HgGeSe (P21/m)

The starting structure is a calculated one from the Alexandria database (agm005690001).

PBEsol: plane-wave DFT (VASP), gave the structure
PET-OMat-S: machine-learned potential, relaxed for itself
MGGAC: meta-GGA DFT (VASP), at the PBEsol geometry
r2SCAN: meta-GGA DFT (VASP), relaxed for itself

Computing times, on virtual CPUs of a shared Intel Xeon server
Method | k-points | One run
PBEsol (VASP) | 9×9×4 | 3 min on 1 CPU
MGGAC (VASP) | 9×9×4 | 6.8 min on 1 CPU
r2SCAN (VASP) | 9×9×4 | 4.4 min on 2 CPUs
HSE06 (VASP) | 5×5×2 | 4.9 min on 16 CPUs
PET-OMat-S | n/a | under 1 s on 1 CPU
One run is the wall time to compute the 6-atom cell from scratch, at fixed geometry with those k-points, plus any analysis of its bands, orbitals and charges, which differs between methods.

A machine-learned potential finds that this structure, once disturbed, distorts and gains at least 15 meV per atom. The relaxed crystal lies within 0.1 Å of the higher symmetry P4/nmm. In a test of crystals so near a higher symmetry, about one in twenty had stopped over 1 meV per atom short of its minimum. Relaxed with PBEsol (GPAW) in place of PBEsol (VASP), this cell has proportions that differ by 3%, so its geometry is uncertain. Optical values are for the mean permittivity over polarisations, from direct transitions, broadened by 0.1 eV or more, and lack excitons, local fields and phonons. They have a k-mesh of their own (14×14×6), which can leave them a few per cent off. Free electrons have Gaussian fillings of 0.2 eV here, and an assumed damping of 0.1 eV. In tests on known metals, the reflectance of orange or red light was typically 5 points off, but up to 30 in coloured ones such as copper and gold. In tests on known crystals, the index and extinction at 193 nm were typically 0.1 off, and at times 0.6. MGGAC is a meta-GGA whose exchange comes from a model hole and depends on the kinetic energy density alone.

Property | PBEsol | PET-OMat-S | MGGAC | r2SCAN
Formation energy (eV/atom) | −0.132 | −0.145 | n/a | −0.098
Volume per atom (Å³) | 23.71 | 28.46 | n/a | 26.20
Reflectance at 589 nm (%) | 67.3 | n/a | 58.5 | 49.4
Refractive index at 589 nm | 4.00 | n/a | 4.24 | 4.13
Extinction coefficient at 193 nm | 1.63 | n/a | 1.74 | 1.97
Bulk modulus (GPa) | n/a | 14 | n/a | n/a

It has no band gap in PBEsol. With 12×12×5 k-points in place of 9×9×4, PBEsol gives a refractive index at 589 nm of 3.64. WC in the program GPAW has no result, as its relaxation didn't settle in 14 steps. The hybrid PBE0 in the program VASP has no result, as it ends with partly filled bands, in which exact exchange at long range can trap a run.

At 0 K, PET-OMat-S finds no imaginary vibration in a supercell of 24 atoms.

The crystal is monoclinic (P21/m). Its primitive cell in fractional coordinates:
a, b, c = 3.953, 3.952, 9.106 Å; α, β, γ = 90°, 89.94°, 90°
Ge 0.2487 0.25 0.1359
Ge 0.7513 0.75 0.8641
Se 0.2504 0.25 0.8528
Se 0.7496 0.75 0.1472
Hg 0.2501 0.25 0.4486
Hg 0.7499 0.75 0.5514